Sn4S2Se3Te3 (P3m1)

Sn4S2Se3Te3 was derived from Pt4S2Se3Te3 (P3m1; itself made from PtSe2 by substitution) by replacing Pt by Sn.

Structure relaxed by r2SCAN+D3(BJ) in the program VASP. Relaxed separately: PBE+D3(BJ) (GPAW).

Computing times, on virtual CPUs of a shared server
Method | k-points | One run
r2SCAN+D3(BJ) (VASP) | 9×9×2 | not given
r2SCAN+D3(BJ) (GPAW) | 9×9×2 | 5.9 min on 8 CPUs
PBE+D3(BJ) (GPAW) | 9×9×2 | 1.9 min on 6 CPUs
r2SCAN+rVV10 (VASP) | 9×9×2 | not given
One run is the wall time to compute the 12-atom cell from scratch, at fixed geometry with those k-points, plus any analysis of its bands, orbitals and charges, which differs between methods.

The cell's proportions changed by 25% as it relaxed. The density of states is a broadened average over interpolated bands, and can be 20% or more from the value at the Fermi level itself. The formation energy's elemental references include the S8 molecule.

The crystal is trigonal (P3m1). Its primitive cell in extended XYZ format, in Å:
12
Lattice="1.9431 -3.3655 0 1.9431 3.3655 0 0 0 25.3467" pbc="T T T"
S 1.943 -1.122 1.224
S 1.943 -1.122 14.59
Se 1.943 1.122 17.486
Se 1.943 1.122 23.621
Se 1.943 -1.122 20.595
Te 1.943 1.122 4.327
Te 1.943 1.122 11.361
Te 1.943 -1.122 8.007
Sn 0 0 25.161
Sn 0 0 6.16
Sn 0 0 13.185
Sn 0 0 19.036

Formation energy (eV/atom): r2SCAN+D3(BJ) gives −0.313, PBE+D3(BJ) gives −0.283
Volume per atom (Å³): r2SCAN+D3(BJ) gives 27.63, PBE+D3(BJ) gives 26.24
Density of states within 0.4 eV of E_F (states/eV per atom): r2SCAN+D3(BJ) gives 0.21, PBE+D3(BJ) gives 0.32

It has no band gap in r2SCAN+D3(BJ), and the states at the Fermi level are mainly Te p.